Na3Sc3Ag6As4P2 (P321)

This crystal was built from NaScAg2As2 (P-62m; itself made from CaAgP by substitution) by replacing 33.3% of the As by P in an ordered pattern.

How was it computed?
GPAW relaxed the cell in PBE, with GPAW's PBE PAW data sets, plane waves to 500 eV, Gaussian smearing of 0.02 eV. A copy was also relaxed with the machine-learned potential PET-MAD-S 1.6.

Computing times, on virtual CPUs of a shared server
Method | k-points | One run
PBE (GPAW) | 3×3×2 | 7.7 min on 2 CPUs
HSE06 (VASP) | 2×2×1 | not given
PET-MAD-S 1.6 | n/a | under 1 s on 1 CPU
One run is the wall time to compute the 18-atom cell from scratch, at fixed geometry with those k-points, plus any analysis of its bands, orbitals and charges, which differs between methods.

The formation energy's elemental references include orthorhombic P.

Where are the atoms?
Trigonal, P321 (No. 150), with a = 6.903 Å, c = 8.544 Å
Na 3e (0, 0.5748, 0)
Sc 3f (0, 0.5901, 1/2)
As 1a (0, 0, 0), 2d (1/3, 2/3, 0.275), 1b (0, 0, 1/2)
P 2d (2/3, 1/3, 0.291)
Ag 6g (0.2630, 0.0130, 0.252)

What does the calculation predict?
Formation energy (eV/atom): PBE gives −0.547, PET-MAD-S 1.6 gives −0.638
Volume per atom (Å³): PBE gives 19.59, PET-MAD-S 1.6 gives 19.31
Bulk modulus (GPa): PET-MAD-S 1.6 gives 62

It has no band gap in PBE.

What is known of its stability?
At 0 K, PET-MAD-S 1.6 finds no imaginary vibration in a supercell of 72 atoms.